Relaxed structures: Ag2CuSn

In Ag2CuSn, every Sn atom was replaced by In, Sb or Pb. Each began in the structure of Ag2CuSn, and the atoms and the lattice relaxed within its symmetry.

Ag2CuSn (Pmn21), relaxed in PBE+D3 (CP2K):
{"group": "Pmn2_1", "cell": {"a": 4.683, "b": 4.977, "c": 6.062}, "sites": [["Ag", "2a", 0, 0.1663, 0.7499], ["Ag", "2a", 0, 0.6799, 0.4999], ["Cu", "2a", 0, 0.187, 0.2497], ["Sn", "2a", 0, 0.6842, 0.0004]]}

Ag2CuIn (Pmn21), relaxed in PBEsol (VASP):
{"group": "Pmn2_1", "cell": {"a": 4.585, "b": 4.979, "c": 5.754}, "sites": [["Ag", "2a", 0, 0.1545, 0.7489], ["Ag", "2a", 0, 0.6733, 0.5002], ["Cu", "2a", 0, 0.1694, 0.2512], ["In", "2a", 0, 0.6701, 0.9996]]}

Ag2CuIn (Pmn21), relaxed in PBE+D3 (CP2K):
{"group": "Pmn2_1", "cell": {"a": 4.661, "b": 4.87, "c": 6.017}, "sites": [["Ag", "2a", 0, 0.1765, 0.7492], ["Ag", "2a", 0, 0.684, 0.4998], ["Cu", "2a", 0, 0.1919, 0.2511], ["In", "2a", 0, 0.6893, 0.9999]]}

Ag2CuSb (Pmn21), relaxed in PBE+D3 (CP2K):
{"group": "Pmn2_1", "cell": {"a": 4.649, "b": 5.196, "c": 5.999}, "sites": [["Ag", "2a", 0, 0.1532, 0.7499], ["Ag", "2a", 0, 0.6785, 0.4998], ["Cu", "2a", 0, 0.1603, 0.2537], ["Sb", "2a", 0, 0.6766, 0.9965]]}

Ag2CuPb (Pmn21), relaxed in PBEsol (VASP):
{"group": "Pmn2_1", "cell": {"a": 4.621, "b": 5.279, "c": 5.891}, "sites": [["Ag", "2a", 0, 0.1478, 0.7538], ["Ag", "2a", 0, 0.7112, 0.5004], ["Cu", "2a", 0, 0.1543, 0.2474], ["Pb", "2a", 0, 0.6503, 0.9984]]}

Ag2CuPb (Pmn21), relaxed in PBE+D3 (CP2K) (doubtful: it relaxed to a cell whose proportions differ from the given one's by over 8%):
{"group": "Pmn2_1", "cell": {"a": 4.777, "b": 5.077, "c": 6.175}, "sites": [["Ag", "2a", 0, 0.1676, 0.7508], ["Ag", "2a", 0, 0.6992, 0.4995], ["Cu", "2a", 0, 0.1747, 0.2499], ["Pb", "2a", 0, 0.6744, 0.9998]]}

Ag2CuPb (Pmn21), held on the lattice of Ag2CuSn, relaxed in r2SCAN (VASP):
{"group": "Pmn2_1", "cell": {"a": 4.634, "b": 5.005, "c": 5.968}, "sites": [["Ag", "2a", 0, 0.1574, 0.7511], ["Ag", "2a", 0, 0.6971, 0.4997], ["Cu", "2a", 0, 0.1655, 0.2494], ["Pb", "2a", 0, 0.667, 0.9998]]}

Ag2CuPb (Pmn21), held on the lattice of Ag2CuSn, relaxed in PBEsol (VASP):
{"group": "Pmn2_1", "cell": {"a": 4.597, "b": 4.975, "c": 5.869}, "sites": [["Ag", "2a", 0, 0.1565, 0.7507], ["Ag", "2a", 0, 0.6954, 0.4997], ["Cu", "2a", 0, 0.1643, 0.2498], ["Pb", "2a", 0, 0.6647, 0.9998]]}

Ag2CuPb (Pmn21), held on the lattice of Ag2CuSn, relaxed in PBE+D3 (CP2K):
{"group": "Pmn2_1", "cell": {"a": 4.683, "b": 4.977, "c": 6.062}, "sites": [["Ag", "2a", 0, 0.166, 0.7502], ["Ag", "2a", 0, 0.6949, 0.4997], ["Cu", "2a", 0, 0.1741, 0.2501], ["Pb", "2a", 0, 0.6739, 0]]}
